Relaxed structures: CuTe

In a sheet of CuTe, every Cu atom was replaced by Mg, Mn, Co or Ni. Each began in the structure of CuTe, and the atoms and the in-plane lattice relaxed within its symmetry.

A sheet of CuTe, relaxed in PBEsol (GPAW):
4
Lattice="3.1672 0 0 0 3.9497 0 0 0 16.9006" pbc="T T F"
Te 0 0 6.532
Cu 0 1.975 8.184
Cu 1.584 0 8.717
Te 1.584 1.975 10.369

A sheet of CoTe, relaxed in PBEsol (GPAW):
4
Lattice="3.6714 0 0 0 3.6714 0 0 0 16.9481" pbc="T T F"
Te 0 0 6.848
Co 1.836 0 8.474
Co 0 1.836 8.474
Te 1.836 1.836 10.1

A sheet of NiTe, relaxed in PBEsol (GPAW):
4
Lattice="3.212 0 0 0 3.8048 0 0 0 16.8554" pbc="T T F"
Te 0 0 6.635
Ni 0 1.902 8.229
Ni 1.606 0 8.626
Te 1.606 1.902 10.221

A sheet of NiTe, held on the lattice of CuTe, relaxed in PBEsol (GPAW):
4
Lattice="3.1673 0 0 0 3.9498 0 0 0 16.9006" pbc="T T F"
Te 0 0 6.686
Ni 0 1.975 8.215
Ni 1.584 0 8.686
Te 1.584 1.975 10.215
